Relaxed structures: Ge3Te4

Films of Ge3Te4 were cut with (001), (010) or (110) faces. Each has the bulk's composition, and bare surfaces. The in-plane lattice was held at the bulk's, and all atoms relaxed.

Ge3Te4 (C2/m), relaxed in PBEsol:
{"group": "C2/m", "cell": {"a": 15.395, "b": 3.936, "c": 6.967, "beta": 116.58}, "sites": [["Ge", "2a", 0, 0, 0], ["Ge", "4i", 0.2485, 0, 0.2242], ["Te", "4i", 0.1227, 0, 0.7824], ["Te", "4i", 0.1243, 0.5, 0.3008]]}

The (001) surface of Ge3Te4 (C2/m), 12.4 Å film, relaxed in r2SCAN:
14
Lattice="3.9978 0 0 -1.9989 7.8164 0 0 0 22.9517" pbc="T T F"
Te 0 3.623 6.403
Te 1.999 7.279 6.975
Ge 1.999 1.414 7.068
Ge 1.999 4.583 8.144
Te 1.999 2.033 9.684
Ge 1.999 7.784 9.888
Te 0 5.717 10.177
Te 0 0.373 12.774
Ge 0 6.122 13.064
Te 1.999 4.056 13.267
Ge 1.999 1.507 14.807
Ge 1.999 4.676 15.883
Te 0 6.627 15.977
Te 0 2.467 16.548

The (001) surface of Ge3Te4 (C2/m), 12.4 Å film, relaxed in PBEsol:
14
Lattice="3.935 0 0 -1.9675 7.6983 0 0 0 22.9517" pbc="T T F"
Te 0 3.54 6.457
Te 1.967 7.18 7.017
Ge 1.967 1.477 7.148
Ge 1.967 4.554 8.26
Te 1.967 2.034 9.779
Ge 1.967 7.676 9.857
Te 0 5.578 10.2
Te 0 0.42 12.752
Ge 0 6.02 13.095
Te 1.967 3.964 13.173
Ge 1.967 1.443 14.692
Ge 1.967 4.521 15.803
Te 0 6.517 15.935
Te 0 2.457 16.494

The (010) surface of Ge3Te4 (C2/m), 9.9 Å film, relaxed in r2SCAN:
35
Lattice="13.9182 0.0193 0 -0.0071 7.1129 0 0 0 20.8863" pbc="T T F"
Te 4.729 2.876 5.666
Te 9.182 4.257 5.666
Te 11.862 0.811 6.214
Te 2.049 6.322 6.214
Ge 6.956 3.566 6.931
Ge 3.738 1.044 7.548
Ge 10.173 6.088 7.548
Ge 10.402 2.555 7.772
Ge 3.509 4.578 7.772
Te 1.471 2.511 7.931
Te 12.44 4.621 7.931
Ge 0 0 8.014
Te 7.841 1.594 8.411
Te 6.071 5.538 8.411
Te 11.458 1.431 10.443
Te 4.579 1.949 10.443
Ge 2.254 3.122 10.443
Ge 6.956 3.566 10.443
Ge 11.657 4.011 10.443
Te 9.332 5.183 10.443
Te 2.453 5.702 10.443
Te 7.841 1.594 12.476
Te 6.071 5.538 12.476
Ge 0 0 12.873
Te 1.471 2.511 12.955
Te 12.44 4.621 12.955
Ge 10.402 2.555 13.114
Ge 3.509 4.578 13.114
Ge 3.738 1.044 13.338
Ge 10.173 6.088 13.338
Ge 6.956 3.566 13.955
Te 11.862 0.811 14.673
Te 2.049 6.322 14.673
Te 4.729 2.876 15.22
Te 9.182 4.257 15.22

The (010) surface of Ge3Te4 (C2/m), 9.9 Å film, relaxed in PBEsol:
35
Lattice="13.7696 -0.0228 0 -0.0283 6.968 0 0 0 20.8863" pbc="T T F"
Te 4.633 2.647 5.865
Te 9.108 4.298 5.865
Te 11.757 0.827 6.302
Te 1.985 6.118 6.302
Ge 6.871 3.473 7.102
Ge 10.293 2.594 7.676
Ge 3.448 4.351 7.676
Ge 3.607 0.815 7.814
Ge 10.134 6.13 7.814
Te 1.416 2.435 8.19
Te 12.325 4.51 8.19
Ge 0 0 8.383
Te 7.854 1.429 8.499
Te 5.887 5.517 8.499
Te 11.764 0.842 10.443
Te 4.815 1.565 10.443
Ge 2.662 3.376 10.443
Ge 6.871 3.473 10.443
Ge 11.079 3.569 10.443
Te 8.927 5.38 10.443
Te 1.977 6.103 10.443
Te 7.854 1.429 12.388
Te 5.887 5.517 12.388
Ge 0 0 12.503
Te 1.416 2.435 12.696
Te 12.325 4.51 12.696
Ge 3.607 0.815 13.073
Ge 10.134 6.13 13.073
Ge 10.293 2.594 13.21
Ge 3.448 4.351 13.21
Ge 6.871 3.473 13.784
Te 11.757 0.827 14.584
Te 1.985 6.118 14.584
Te 4.633 2.647 15.021
Te 9.108 4.298 15.021

The (110) surface of Ge3Te4 (C2/m), 11.4 Å film, relaxed in r2SCAN:
21
Lattice="7.1129 -0.0096 0 -3.5494 7.2453 0 0 0 23.4254" pbc="T T F"
Te 2.174 5.965 6.269
Te 5.281 3.208 6.676
Ge 0.165 4.738 7.522
Ge -0.414 1.075 7.659
Te -1.175 6.787 8.453
Ge 3.712 4.996 8.612
Te 1.387 3.198 9.281
Te 5.898 0.069 10.05
Ge -0.22 5.771 10.828
Te 4.808 3.831 11.083
Ge -0.003 2.202 11.713
Te 2.299 0.563 12.342
Ge 3.778 5.868 12.597
Te 1.209 4.325 13.375
Te 5.72 1.196 14.145
Ge -0.154 6.643 14.814
Te -2.381 4.862 14.972
Ge 0.408 3.329 15.767
Ge 3.393 6.902 15.904
Te 1.826 1.186 16.749
Te 1.384 5.675 17.157

The (110) surface of Ge3Te4 (C2/m), 11.4 Å film, relaxed in PBEsol:
21
Lattice="6.968 0.0111 0 -3.456 7.1548 0 0 0 23.4254" pbc="T T F"
Te 2.159 5.982 6.346
Te 5.118 3.213 6.746
Ge 0.15 4.738 7.58
Ge -0.396 1.108 7.765
Ge 3.641 4.968 8.647
Te -1.17 6.788 8.563
Te 1.391 3.168 9.336
Te 5.723 0.073 10.129
Ge -0.177 5.618 10.877
Te 4.663 3.771 11.087
Ge 0.003 2.178 11.713
Te 2.312 0.595 12.338
Ge 3.696 5.903 12.548
Te 1.252 4.293 13.296
Te 5.584 1.198 14.09
Ge -0.122 6.553 14.779
Te -2.279 4.722 14.863
Ge 0.403 3.247 15.66
Ge 3.369 6.783 15.845
Te 1.856 1.154 16.68
Te 1.36 5.539 17.079
